Relaxed structures: WAl5

A uniaxial stress strained WAl5 along [0001]. Positive strain is tensile. The atoms and the rest of the lattice relaxed, so that the only stress is the imposed one.

WAl5 (P6322), relaxed in LAK (VASP):
{"group": "P6_322", "cell": {"a": 4.868, "c": 8.854}, "sites": [["Al", "2b", 0, 0, 0.25], ["Al", "2d", "1/3", "2/3", 0.75], ["Al", "6g", 0, 0.3357, 0.5], ["W", "2c", "1/3", "2/3", 0.25]]}

WAl5 (P6322), -0.8% uniaxial strain along [0001], relaxed in r2SCAN (VASP):
{"group": "P6_322", "cell": {"a": 4.872, "c": 8.755}, "sites": [["Al", "2b", 0, 0, 0.25], ["Al", "2d", "1/3", "2/3", 0.75], ["Al", "6g", 0, 0.3369, 0.5], ["W", "2c", "1/3", "2/3", 0.25]]}

WAl5 (P6322), -0.8% uniaxial strain along [0001], relaxed in LDA (VASP):
{"group": "P6_322", "cell": {"a": 4.857, "c": 8.705}, "sites": [["Al", "2b", 0, 0, 0.25], ["Al", "2d", "1/3", "2/3", 0.75], ["Al", "6g", 0, 0.3381, 0.5], ["W", "2c", "1/3", "2/3", 0.25]]}

WAl5 (P6322), +0.8% uniaxial strain along [0001], relaxed in r2SCAN (VASP):
{"group": "P6_322", "cell": {"a": 4.858, "c": 8.897}, "sites": [["Al", "2b", 0, 0, 0.25], ["Al", "2d", "1/3", "2/3", 0.75], ["Al", "6g", 0, 0.3371, 0.5], ["W", "2c", "1/3", "2/3", 0.25]]}

WAl5 (P6322), +0.8% uniaxial strain along [0001], relaxed in LDA (VASP):
{"group": "P6_322", "cell": {"a": 4.841, "c": 8.845}, "sites": [["Al", "2b", 0, 0, 0.25], ["Al", "2d", "1/3", "2/3", 0.75], ["Al", "6g", 0, 0.3382, 0.5], ["W", "2c", "1/3", "2/3", 0.25]]}

WAl5 (P6322), +1.6% uniaxial strain along [0001], relaxed in r2SCAN (VASP):
{"group": "P6_322", "cell": {"a": 4.851, "c": 8.967}, "sites": [["Al", "2b", 0, 0, 0.25], ["Al", "2d", "1/3", "2/3", 0.75], ["Al", "6g", 0, 0.3372, 0.5], ["W", "2c", "1/3", "2/3", 0.25]]}

WAl5 (P6322), +1.6% uniaxial strain along [0001], relaxed in LDA (VASP):
{"group": "P6_322", "cell": {"a": 4.834, "c": 8.916}, "sites": [["Al", "2b", 0, 0, 0.25], ["Al", "2d", "1/3", "2/3", 0.75], ["Al", "6g", 0, 0.3383, 0.5], ["W", "2c", "1/3", "2/3", 0.25]]}

WAl5 (P6322), +1.6% uniaxial strain along [0001], relaxed in LAK (VASP):
{"group": "P6_322", "cell": {"a": 4.854, "c": 8.996}, "sites": [["Al", "2b", 0, 0, 0.25], ["Al", "2d", "1/3", "2/3", 0.75], ["Al", "6g", 0, 0.336, 0.5], ["W", "2c", "1/3", "2/3", 0.25]]}

WAl5 (P6322), +1.6% uniaxial strain along [0001], other dimensions held, relaxed in r2SCAN (VASP):
{"group": "P6_322", "cell": {"a": 4.865, "c": 8.967}, "sites": [["Al", "2b", 0, 0, 0.25], ["Al", "2d", "1/3", "2/3", 0.75], ["Al", "6g", 0, 0.3374, 0.5], ["W", "2c", "1/3", "2/3", 0.25]]}

WAl5 (P6322), +1.6% uniaxial strain along [0001], other dimensions held, relaxed in LDA (VASP):
{"group": "P6_322", "cell": {"a": 4.849, "c": 8.916}, "sites": [["Al", "2b", 0, 0, 0.25], ["Al", "2d", "1/3", "2/3", 0.75], ["Al", "6g", 0, 0.3386, 0.5], ["W", "2c", "1/3", "2/3", 0.25]]}
